Monoclinic BePbSn2Te4 from first principles

This crystal was derived from MgPbSn2Te4 (P2/m) by replacing Mg by Be.

We optimised the atoms and lattice with plane-wave r2SCAN in our DFT code, keeping the symmetry. For comparison we relaxed it with PBEsol (our DFT code) and the machine-learned potential PET-OMAD-S.

Computing times, on virtual CPUs of a shared AMD EPYC server
Method | k-points | One run
r2SCAN (our DFT code) | 5×8×5 | 74 s on 1 CPU
r2SCAN (GPAW) | 5×8×5 | not given
PBEsol (our DFT code) | 5×8×5 | 50 s on 1 CPU
mBEEF (VASP) | 5×8×5 | not given
HSE06 (our DFT code) | 5×8×5 | 2.3 min on 8 CPUs
PET-OMAD-S | n/a | under 1 s on 1 CPU
One run is the wall time to compute the 8-atom cell from scratch, at fixed geometry with those k-points, plus any analysis of its bands, orbitals and charges, which differs between methods.

A machine-learned potential finds that this structure, once disturbed, distorts and gains at least 100 meV per atom. The density of states is a broadened average over interpolated bands, and can be 20% or more from the value at the Fermi level itself.

The crystal is monoclinic (P2/m). Its primitive cell in fractional coordinates:
a, b, c = 7.46, 4.437, 7.656 Å; α, β, γ = 90°, 108.6°, 90°
Be 0 0.5 0.5
Sn 0.5 0.5 0
Sn 0.5 0 0.5
Te 0.2389 0 0.7319
Te 0.7611 0 0.2681
Te 0.2203 0.5 0.2895
Te 0.7797 0.5 0.7105
Pb 0 0 0

Property | r2SCAN | PBEsol | PET-OMAD-S
Formation energy (eV/atom) | −0.131 | −0.122 | −0.128
Volume per atom (Å³) | 30.02 | 28.59 | 28.34
Bulk modulus (GPa) | n/a | 48 | 48
Density of states at E_F (states/eV per atom) | 0.08 | 0.12 | n/a
Shear modulus (GPa) | n/a | 24 | 20
Debye temperature from elasticity (K) | n/a | 200 | 185
Highest phonon at Γ (cm⁻¹) | n/a | 176 | 177

It has no band gap in r2SCAN. It has none in HSE06 either.

At 0 K, PBEsol finds it unstable, with imaginary vibration at the zone centre (down to 199i cm⁻¹).